Cubic ScAg2Ga from first principles

ScAg2Ga was built from ScAg2Al (Fm-3m) by replacing Al by Ga.

How was it computed?
Structure relaxed by PBEsol in the program VASP. Relaxed separately: the machine-learned potential PET-OMAD-S and r2SCAN (GPAW).

Computing times, on virtual CPUs of a shared Intel Xeon server
Method | k-points | One run
PBEsol (VASP) | 9×9×9 | not given
r2SCAN (GPAW) | 9×9×9 | 2.7 min on 2 CPUs
PET-OMAD-S | n/a | under 1 s on 1 CPU
One run is the wall time to compute the 4-atom cell from scratch, at fixed geometry with those k-points, plus any analysis of its bands, orbitals and charges, which differs between methods.

The thermal expansion is from quasi-harmonic theory to first order, for the perfect crystal. Against 85 measured crystals, PBEsol's mean coefficient was typically 8% off in insulators and 12% in metals, mostly too low, and one time in ten a quarter off or more. The phonons were computed in supercells, with k-meshes of their own and a smearing of 0.3 eV. The heat capacity is that of harmonic phonons and any free electrons at the static lattice, with the work of expansion. Against 97 measured crystals, PBEsol's heat capacity was typically 1.5% off, and one time in ten 5% or more.

Where are the atoms?
Cubic, Fm-3m (No. 225), with a = 6.494 Å
Ga 4a (0, 0, 0)
Sc 4b (0, 0, 1/2)
Ag 8c (1/4, 1/4, 1/4)

What does the calculation predict?
Property | PBEsol | PET-OMAD-S | r2SCAN
Formation energy (eV/atom) | −0.337 | −0.331 | −0.310
Volume per atom (Å³) | 17.12 | 17.11 | 17.54
Mean linear thermal expansion coefficient at 300 K (10⁻⁶/K) | 18.5 | n/a | n/a
Heat capacity at constant pressure at 300 K (J/(K·mol of atoms)) | 25.3 | n/a | n/a

It has no band gap in PBEsol.

What is known of its stability?
At 0 K, PBEsol finds no imaginary vibration at the zone centre, though PET-OMAD-S finds it unstable, with imaginary vibration in a supercell of 32 atoms (down to 31i cm⁻¹).